Relaxed structures: Cs2GeClBr3

Biaxial strain was applied to Cs2GeClBr3 in the (001) plane. Positive strain is tensile. Indices refer to the conventional cell of the ordered crystal (Immm). On the tetragonal axes of the simpler crystal in which Cl and Br aren't told apart, (001) is of the type {001}. The atoms and the rest of the lattice relaxed, so that the only stress is the imposed one.

Cs2GeClBr3 (Immm), unstable to distortion according to a learned potential, relaxed in PBEsol (VASP):
{"group": "Immm", "cell": {"a": 5.239, "b": 5.435, "c": 17.745}, "sites": [["Br", "2d", 0, 0.5, 0], ["Br", "4i", 0, 0, 0.1573], ["Cl", "2b", 0, 0.5, 0.5], ["Cs", "4i", 0, 0, 0.3595], ["Ge", "2a", 0, 0, 0]]}

Cs2GeClBr3 (Immm), unstable to distortion according to a learned potential, relaxed in SCAN+rVV10 (VASP):
{"group": "Immm", "cell": {"a": 5.261, "b": 5.445, "c": 17.792}, "sites": [["Br", "2d", 0, 0.5, 0], ["Br", "4i", 0, 0, 0.1583], ["Cl", "2b", 0, 0.5, 0.5], ["Cs", "4i", 0, 0, 0.3593], ["Ge", "2a", 0, 0, 0]]}

Cs2GeClBr3 (Immm), -1% biaxial strain in the (001) plane, relaxed in HSE06 (VASP):
{"group": "Immm", "cell": {"a": 5.282, "b": 5.494, "c": 18.218}, "sites": [["Br", "2d", 0, 0.5, 0], ["Br", "4i", 0, 0, 0.1556], ["Cl", "2b", 0, 0.5, 0.5], ["Cs", "4i", 0, 0, 0.3583], ["Ge", "2a", 0, 0, 0]]}

Cs2GeClBr3 (Immm), -1% biaxial strain in the (001) plane, relaxed in PBEsol (VASP):
{"group": "Immm", "cell": {"a": 5.186, "b": 5.38, "c": 17.828}, "sites": [["Br", "2d", 0, 0.5, 0], ["Br", "4i", 0, 0, 0.1572], ["Cl", "2b", 0, 0.5, 0.5], ["Cs", "4i", 0, 0, 0.3588], ["Ge", "2a", 0, 0, 0]]}

Cs2GeClBr3 (Immm), -1% biaxial strain in the (001) plane, relaxed in r2SCAN (VASP):
{"group": "Immm", "cell": {"a": 5.252, "b": 5.445, "c": 18.116}, "sites": [["Br", "2d", 0, 0.5, 0], ["Br", "4i", 0, 0, 0.1566], ["Cl", "2b", 0, 0.5, 0.5], ["Cs", "4i", 0, 0, 0.3586], ["Ge", "2a", 0, 0, 0]]}

Cs2GeClBr3 (Immm), -1% biaxial strain in the (001) plane, relaxed in SCAN+rVV10 (VASP):
{"group": "Immm", "cell": {"a": 5.208, "b": 5.391, "c": 17.878}, "sites": [["Br", "2d", 0, 0.5, 0], ["Br", "4i", 0, 0, 0.1581], ["Cl", "2b", 0, 0.5, 0.5], ["Cs", "4i", 0, 0, 0.3586], ["Ge", "2a", 0, 0, 0]]}

Cs2GeClBr3 (Immm), -2% biaxial strain in the (001) plane, relaxed in HSE06 (VASP):
{"group": "Immm", "cell": {"a": 5.228, "b": 5.439, "c": 18.313}, "sites": [["Br", "2d", 0, 0.5, 0], ["Br", "4i", 0, 0, 0.1555], ["Cl", "2b", 0, 0.5, 0.5], ["Cs", "4i", 0, 0, 0.3577], ["Ge", "2a", 0, 0, 0]]}

Cs2GeClBr3 (Immm), -2% biaxial strain in the (001) plane, relaxed in PBEsol (VASP):
{"group": "Immm", "cell": {"a": 5.134, "b": 5.326, "c": 17.913}, "sites": [["Br", "2d", 0, 0.5, 0], ["Br", "4i", 0, 0, 0.1571], ["Cl", "2b", 0, 0.5, 0.5], ["Cs", "4i", 0, 0, 0.3582], ["Ge", "2a", 0, 0, 0]]}

Cs2GeClBr3 (Immm), -2% biaxial strain in the (001) plane, relaxed in r2SCAN (VASP):
{"group": "Immm", "cell": {"a": 5.199, "b": 5.39, "c": 18.204}, "sites": [["Br", "2d", 0, 0.5, 0], ["Br", "4i", 0, 0, 0.1565], ["Cl", "2b", 0, 0.5, 0.5], ["Cs", "4i", 0, 0, 0.358], ["Ge", "2a", 0, 0, 0]]}

Cs2GeClBr3 (Immm), -2% biaxial strain in the (001) plane, relaxed in SCAN+rVV10 (VASP):
{"group": "Immm", "cell": {"a": 5.156, "b": 5.337, "c": 17.957}, "sites": [["Br", "2d", 0, 0.5, 0], ["Br", "4i", 0, 0, 0.1581], ["Cl", "2b", 0, 0.5, 0.5], ["Cs", "4i", 0, 0, 0.358], ["Ge", "2a", 0, 0, 0]]}

Cs2GeClBr3 (Immm), -3% biaxial strain in the (001) plane, relaxed in HSE06 (VASP):
{"group": "Immm", "cell": {"a": 5.175, "b": 5.383, "c": 18.409}, "sites": [["Br", "2d", 0, 0.5, 0], ["Br", "4i", 0, 0, 0.1554], ["Cl", "2b", 0, 0.5, 0.5], ["Cs", "4i", 0, 0, 0.357], ["Ge", "2a", 0, 0, 0]]}

Cs2GeClBr3 (Immm), -3% biaxial strain in the (001) plane, relaxed in PBEsol (VASP):
{"group": "Immm", "cell": {"a": 5.082, "b": 5.272, "c": 17.997}, "sites": [["Br", "2d", 0, 0.5, 0], ["Br", "4i", 0, 0, 0.157], ["Cl", "2b", 0, 0.5, 0.5], ["Cs", "4i", 0, 0, 0.3576], ["Ge", "2a", 0, 0, 0]]}

Cs2GeClBr3 (Immm), -3% biaxial strain in the (001) plane, relaxed in r2SCAN (VASP):
{"group": "Immm", "cell": {"a": 5.146, "b": 5.335, "c": 18.291}, "sites": [["Br", "2d", 0, 0.5, 0], ["Br", "4i", 0, 0, 0.1565], ["Cl", "2b", 0, 0.5, 0.5], ["Cs", "4i", 0, 0, 0.3574], ["Ge", "2a", 0, 0, 0]]}

Cs2GeClBr3 (Immm), -3% biaxial strain in the (001) plane, relaxed in SCAN+rVV10 (VASP):
{"group": "Immm", "cell": {"a": 5.103, "b": 5.282, "c": 18.036}, "sites": [["Br", "2d", 0, 0.5, 0], ["Br", "4i", 0, 0, 0.1581], ["Cl", "2b", 0, 0.5, 0.5], ["Cs", "4i", 0, 0, 0.3575], ["Ge", "2a", 0, 0, 0]]}

Cs2GeClBr3 (Immm), -3% biaxial strain in the (001) plane, other dimensions held, relaxed in HSE06 (VASP):
{"group": "Immm", "cell": {"a": 5.175, "b": 5.383, "c": 18.127}, "sites": [["Br", "2d", 0, 0.5, 0], ["Br", "4i", 0, 0, 0.1568], ["Cl", "2b", 0, 0.5, 0.5], ["Cs", "4i", 0, 0, 0.357], ["Ge", "2a", 0, 0, 0]]}

Cs2GeClBr3 (Immm), -3% biaxial strain in the (001) plane, other dimensions held, relaxed in PBEsol (VASP):
{"group": "Immm", "cell": {"a": 5.082, "b": 5.272, "c": 17.745}, "sites": [["Br", "2d", 0, 0.5, 0], ["Br", "4i", 0, 0, 0.1582], ["Cl", "2b", 0, 0.5, 0.5], ["Cs", "4i", 0, 0, 0.3576], ["Ge", "2a", 0, 0, 0]]}

Cs2GeClBr3 (Immm), -3% biaxial strain in the (001) plane, other dimensions held, relaxed in r2SCAN (VASP):
{"group": "Immm", "cell": {"a": 5.146, "b": 5.335, "c": 18.03}, "sites": [["Br", "2d", 0, 0.5, 0], ["Br", "4i", 0, 0, 0.1577], ["Cl", "2b", 0, 0.5, 0.5], ["Cs", "4i", 0, 0, 0.3575], ["Ge", "2a", 0, 0, 0]]}

Cs2GeClBr3 (Immm), -3% biaxial strain in the (001) plane, other dimensions held, relaxed in SCAN+rVV10 (VASP):
{"group": "Immm", "cell": {"a": 5.103, "b": 5.282, "c": 17.79}, "sites": [["Br", "2d", 0, 0.5, 0], ["Br", "4i", 0, 0, 0.1591], ["Cl", "2b", 0, 0.5, 0.5], ["Cs", "4i", 0, 0, 0.3577], ["Ge", "2a", 0, 0, 0]]}
